Relaxed structures: GeSi5N8

Biaxial strain was applied to GeSi5N8 in the (001) plane. Positive strain is tensile. The atoms and the rest of the lattice relaxed, so that the only stress is the imposed one.

GeSi5N8 (I-4), -0.8% biaxial strain in the (001) plane, relaxed in PBE (VASP):
{"group": "I-4", "cell": {"a": 6.484, "c": 6.641}, "sites": [["Ge", "2a", 0, 0, 0], ["N", "8g", 0.0324, 0.7197, 0.4048], ["N", "8g", 0.0336, 0.7722, 0.8371], ["Si", "2c", 0, 0.5, 0.25], ["Si", "8g", 0.1199, 0.2503, 0.6232]]}

GeSi5N8 (I-4), +0.8% biaxial strain in the (001) plane, relaxed in PBE (VASP):
{"group": "I-4", "cell": {"a": 6.588, "c": 6.529}, "sites": [["Ge", "2a", 0, 0, 0], ["N", "8g", 0.0341, 0.7196, 0.404], ["N", "8g", 0.0354, 0.7724, 0.8375], ["Si", "2c", 0, 0.5, 0.25], ["Si", "8g", 0.1217, 0.2503, 0.6232]]}

GeSi5N8 (I-4), +1.6% biaxial strain in the (001) plane, relaxed in PBE (VASP):
{"group": "I-4", "cell": {"a": 6.641, "c": 6.476}, "sites": [["Ge", "2a", 0, 0, 0], ["N", "8g", 0.0348, 0.7196, 0.4034], ["N", "8g", 0.0361, 0.7724, 0.8379], ["Si", "2c", 0, 0.5, 0.25], ["Si", "8g", 0.1224, 0.2503, 0.6231]]}

GeSi5N8 (I-4), +1.6% biaxial strain in the (001) plane, other dimensions held, relaxed in PBE (VASP):
{"group": "I-4", "cell": {"a": 6.641, "c": 6.585}, "sites": [["Ge", "2a", 0, 0, 0], ["N", "8g", 0.0349, 0.7187, 0.405], ["N", "8g", 0.0362, 0.7733, 0.8365], ["Si", "2c", 0, 0.5, 0.25], ["Si", "8g", 0.1217, 0.2504, 0.6233]]}
